Monoclinic HfSn3S4Se2Te2 from first principles

This crystal was modelled from Hf2S2SeTe (Pm; itself made from HfSSe by substitution) by replacing 75% of the Hf by Sn in an ordered pattern.

Method
VASP relaxed the cell in r2SCAN+D3(BJ), with PBE PAW potentials (S, Se, Sn_d, Te, Hf_pv), a 450 eV cutoff, Gaussian smearing of 0.1 eV. A copy was also relaxed with rev-vdW-DF2 (VASP).

Computing times, on virtual CPUs of a shared Intel Xeon server
Method | k-points | One run
r2SCAN+D3(BJ) (VASP) | 5×5×5 | not given
r2SCAN+D3(BJ) (GPAW) | 5×5×5 | 6.2 min on 8 CPUs
rev-vdW-DF2 (VASP) | 5×5×5 | not given
One run is the wall time to compute the 12-atom cell from scratch, at fixed geometry with those k-points, plus any analysis of its bands, orbitals and charges, which differs between methods.

The formation energy's elemental references include the S8 molecule. The density of states is a broadened average over interpolated bands, and can be 20% or more from the value at the Fermi level itself.

Structure
data_HfSn3S4Se2Te2
_symmetry_space_group_name_H-M 'Cm'
_symmetry_Int_Tables_number 8
_cell_length_a 12.631
_cell_length_b 7.56
_cell_length_c 9.105
_cell_angle_alpha 90
_cell_angle_beta 133.33
_cell_angle_gamma 90
loop_
_atom_site_label
_atom_site_fract_x
_atom_site_fract_y
_atom_site_fract_z
S1 0.4638 0 0.1608
S2 0.9672 0 0.1682
S3 0.2151 0.2556 0.673
Se1 0.5196 0 0.8084
Se2 0.0336 0 0.8267
Te1 0.308 0.233 0.3407
Sn1 0.0009 0.2523 0.0001
Sn2 0.7454 0 0.4989
Hf1 0.2224 0 0.5094

Properties
Property | r2SCAN+D3(BJ) | rev-vdW-DF2
Formation energy (eV/atom) | −0.646 | −0.563
Volume per atom (Å³) | 26.35 | 26.50
Density of states within 0.4 eV of E_F (states/eV per atom) | 0.19 | 0.29

It has no band gap in r2SCAN+D3(BJ).

Stability
Its r2SCAN+D3(BJ) energy of mixing from Hf2S2SeTe and Sn2S2SeTe in the Pm structure is +32 meV/atom.